Relaxed structures: GaAl4N5

In GaAl4N5, a fraction x of the Ga atoms was replaced by Sc. Every composition used one cell of 20 atoms with 2 of these sites, and the atoms and the lattice relaxed.

GaAl4N5 (Immm), relaxed in PBEsol (VASP):
{"group": "Immm", "cell": {"a": 2.887, "b": 4.082, "c": 14.445}, "sites": [["Al", "4j", 0, 0.5, 0.2013], ["Al", "4j", 0, 0.5, 0.3988], ["Ga", "2d", 0, 0.5, 0], ["N", "2a", 0, 0, 0], ["N", "4i", 0, 0, 0.1999], ["N", "4i", 0, 0, 0.3959]]}

GaAl4N5 (Immm), relaxed in GAM (VASP):
{"group": "Immm", "cell": {"a": 2.905, "b": 4.112, "c": 14.55}, "sites": [["Al", "4j", 0, 0.5, 0.2015], ["Al", "4j", 0, 0.5, 0.3981], ["Ga", "2d", 0, 0.5, 0], ["N", "2a", 0, 0, 0], ["N", "4i", 0, 0, 0.1999], ["N", "4i", 0, 0, 0.3947]]}

ScGaAl8N10 (C2/m), relaxed in PBEsol (VASP):
{"group": "C2/m", "cell": {"a": 5.031, "b": 14.611, "c": 5.03, "beta": 109.39}, "sites": [["Al", "4g", 0, 0.103, 0], ["Al", "4g", 0, 0.2978, 0], ["Al", "4h", 0, 0.2013, 0.5], ["Al", "4h", 0, 0.3968, 0.5], ["Ga", "2c", 0, 0, 0.5], ["N", "4i", 0.2426, 0, 0.2573], ["N", "8j", 0.2469, 0.1075, 0.7469], ["N", "8j", 0.2493, 0.3002, 0.7508], ["Sc", "2b", 0, 0.5, 0]]}

ScGaAl8N10 (C2/m), relaxed in r2SCAN (VASP):
{"group": "C2/m", "cell": {"a": 5.027, "b": 14.593, "c": 5.027, "beta": 109.46}, "sites": [["Al", "4g", 0, 0.1035, 0], ["Al", "4g", 0, 0.2986, 0], ["Al", "4h", 0, 0.2023, 0.5], ["Al", "4h", 0, 0.3967, 0.5], ["Ga", "2b", 0, 0.5, 0], ["N", "4i", 0.2424, 0.5, 0.7575], ["N", "8j", 0.2466, 0.3921, 0.2465], ["N", "8j", 0.2492, 0.1998, 0.2508], ["Sc", "2c", 0, 0, 0.5]]}

ScGaAl8N10 (C2/m), relaxed in GAM (VASP):
{"group": "C2/m", "cell": {"a": 5.066, "b": 14.717, "c": 5.066, "beta": 109.42}, "sites": [["Al", "4g", 0, 0.1038, 0], ["Al", "4g", 0, 0.2975, 0], ["Al", "4h", 0, 0.201, 0.5], ["Al", "4h", 0, 0.3958, 0.5], ["Ga", "2c", 0, 0, 0.5], ["N", "4i", 0.2431, 0, 0.2567], ["N", "8j", 0.2476, 0.1083, 0.7474], ["N", "8j", 0.2494, 0.3002, 0.7508], ["Sc", "2b", 0, 0.5, 0]]}

ScAl4N5 (Immm), relaxed in HSE06 (VASP):
{"group": "Immm", "cell": {"a": 2.909, "b": 4.193, "c": 14.582}, "sites": [["Al", "4j", 0, 0.5, 0.2024], ["Al", "4j", 0, 0.5, 0.3963], ["N", "2a", 0, 0, 0], ["N", "4i", 0, 0, 0.1995], ["N", "4i", 0, 0, 0.3905], ["Sc", "2d", 0, 0.5, 0]]}

ScAl4N5 (Immm), relaxed in PBEsol (VASP):
{"group": "Immm", "cell": {"a": 2.915, "b": 4.198, "c": 14.601}, "sites": [["Al", "4j", 0, 0.5, 0.2024], ["Al", "4j", 0, 0.5, 0.3969], ["N", "2a", 0, 0, 0], ["N", "4i", 0, 0, 0.1995], ["N", "4i", 0, 0, 0.3909], ["Sc", "2d", 0, 0.5, 0]]}

ScAl4N5 (Immm), relaxed in GAM (VASP):
{"group": "Immm", "cell": {"a": 2.93, "b": 4.241, "c": 14.687}, "sites": [["Al", "4j", 0, 0.5, 0.2023], ["Al", "4j", 0, 0.5, 0.396], ["N", "2a", 0, 0, 0], ["N", "4i", 0, 0, 0.1995], ["N", "4i", 0, 0, 0.3904], ["Sc", "2d", 0, 0.5, 0]]}
